Computed properties of Co3Ni2 (C2/m)

The starting structure is that of Co (Fm-3m), with 2/5 of the Co replaced by Ni in one ordered arrangement.

Quantum ESPRESSO relaxed the cell in PBEsol, with GBRV 1.5 ultrasoft PBEsol pseudopotentials, cutoffs of 45 Ry for the orbitals and 360 Ry for the density, and Gaussian smearing of 0.1 eV. That geometry also served for r2SCAN (VASP). A copy was also relaxed with the machine-learned potential PET-OMat-S.

Computing times, on virtual CPUs of a shared AMD EPYC server
Method | k-points | One run
PBEsol (Quantum ESPRESSO) | 12×12×9 | 4.1 min on 16 CPUs
r2SCAN (VASP) | 12×12×9 | not given
PET-OMat-S | n/a | under 1 s on 1 CPU
One run is the wall time to compute the 5-atom cell from scratch, at fixed geometry with those k-points, plus any analysis of its bands, orbitals and charges, which differs between methods.

The density of states is a broadened average over interpolated bands, and can be 20% or more from the value at the Fermi level itself. Bulk Co3Ni2 was computed with parallel spins. At its relaxed geometry under PBEsol, the lower of two antiparallel starts ends about 80 meV per magnetic atom higher, and no other order was tried.

Property | PBEsol | PET-OMat-S | r2SCAN
Formation energy (eV/atom) | −0.002 | 0.003 | n/a
Spin moment per atom (μB) | 1.27 | n/a | 1.36
Volume per atom (Å³) | 10.38 | 10.80 | n/a
Bulk modulus (GPa) | n/a | 174 | n/a
Density of states at E_F (states/eV per atom) | 0.95 | n/a | 0.76

It has no band gap in PBEsol, and the states at the Fermi level are mainly Co d and Ni d.

At 0 K, PET-OMat-S finds no imaginary vibration in a supercell of 40 atoms.

The crystal is monoclinic (C2/m). Its primitive cell in POSCAR format:
Co3Ni2
1.0
3.8762 -1.7394 -0.0131
3.8762 1.7394 -0.0131
-3.8892 0 3.8627
Co Ni
3 2
Direct
0.1989 0.1989 0.596
0 0 0
0.8011 0.8011 0.404
0.3993 0.3993 0.1976
0.6007 0.6007 0.8024